Crystal record: Hf5InN4 (Pm)

Hf5InN4 was modelled from Y3N2 (R-3m) by replacing Y by In, then replacing 83.3% of the In by Hf in an ordered pattern.

How was it computed?
rVV10: plane-wave DFT, gave the structure
r2SCAN+D3(BJ): meta-GGA DFT, relaxed for itself

Computing times, on virtual CPUs of a shared AMD EPYC server
Method | k-points | One run
rVV10 | 9×5×4 | 87 s on 1 CPU
r2SCAN+D3(BJ) | 9×5×4 | 73 s on 1 CPU
One run is the wall time to compute the 10-atom cell from scratch, at fixed geometry with those k-points, plus any analysis of its bands, orbitals and charges, which differs between methods.

The density of states is a broadened average over interpolated bands, and can be 20% or more from the value at the Fermi level itself. The geometry comes from the rVV10 functional, which tends to make lattice constants too large, by up to about 3%.

Where are the atoms?
The crystal is monoclinic (Pm). Its primitive cell in extended XYZ format, in Å:
10
Lattice="-1.6247 -2.814 0 -4.8325 2.7901 0.035 1.6508 -0.9531 -8.0802" pbc="T T T"
N -0.012 -1.869 -6.819
N -1.483 0.856 -6.934
N -4.845 0.921 -1.3
N -1.583 0.914 -1.347
Hf -3.157 1.823 -8.029
Hf -3.222 -0.016 -0.081
Hf -3.257 1.88 -2.642
Hf -1.572 -0.968 -2.691
Hf -0.04 0.023 -5.45
In -3.216 -0.019 -4.917

What is known of its stability?
At 0 K, rVV10 finds no imaginary vibration at the zone centre. Its rVV10 energy of mixing from In3N2 and Hf3N2 in the R-3m structure is −69 meV/atom.

What does the calculation predict?
Property | rVV10 | r2SCAN+D3(BJ)
Formation energy (eV/atom) | −1.232 | −1.445
Volume per atom (Å³) | 14.63 | 13.99
Bulk modulus (GPa) | 159 | 182
Density of states within 0.4 eV of E_F (states/eV per atom) | 0.31 | 0.26
Shear modulus (GPa) | 93 | 108

It has no band gap in rVV10, and the states at the Fermi level are mainly Hf d.